Crystal record: Hf2SSe3 (P-1)

Hf2SSe3 was modelled from Sn2SSe3 (P-1) by replacing Sn by Ti, then replacing Ti by Hf.

The geometry is from r2SCAN+rVV10 (our DFT code, 500 eV cutoff) under symmetry constraints. Single-point runs followed with the hybrid HSE06 (our DFT code) and TASK (VASP). Values from rVV10 (our DFT code) follow a separate relaxation.

Computing times, on virtual CPUs of a shared AMD EPYC server
Method | k-points | One run
r2SCAN+rVV10 (our DFT code) | 6×6×6 | 2.1 min on 4 CPUs
rVV10 (our DFT code) | 6×6×6 | 2.5 min on 2 CPUs
r2SCAN (our DFT code) | 6×6×6 | 68 s on 4 CPUs
TASK (VASP) | 6×6×6 | not given
B3LYP (our DFT code) | 3×3×3 | 84 s on 2 CPUs
HSE06 (our DFT code) | 3×3×3 | 84 s on 2 CPUs
One run is the wall time to compute the 12-atom cell from scratch, at fixed geometry with those k-points, plus any analysis of its bands, orbitals and charges, which differs between methods.

The formation energy's elemental references include the S8 molecule. TASK is a meta-GGA for band gaps, whose exchange depends strongly on the kinetic energy density, with LDA correlation.

The crystal is triclinic, P-1 (No. 2), with a = 6.674 Å, b = 7.443 Å, c = 7.443 Å, α = 60.0°, β = 89.4°, γ = 73.2°. Its sites are S 2i (0.779, 0.491, 0.132); Se 2i (0.752, 0.001, 0.127), 2i (0.250, 0.499, 0.374), 2i (0.750, 0.002, 0.626); Hf 2i (0.000, 0.254, 0.000), 2i (0.002, 0.748, 0.503).

Property | Method and value
Band gap (eV) | r2SCAN+rVV10 gives 0.80, HSE06 gives 1.18, rVV10 gives 0.48, TASK gives 1.41
Formation energy (eV/atom) | r2SCAN+rVV10 gives −1.620, rVV10 gives −1.371
Volume per atom (Å³) | r2SCAN+rVV10 gives 25.22, rVV10 gives 25.72
Harmonic-mean hole mass (m_e) | r2SCAN+rVV10 gives 0.30
Highest TO phonon at Γ (cm⁻¹) | r2SCAN+rVV10 gives 301, rVV10 gives 286

In r2SCAN+rVV10 the gap is nearly direct; the valence edge is mainly Se p; the conduction edge is mainly Hf d.

At 0 K, r2SCAN+rVV10 finds no imaginary vibration at the zone centre.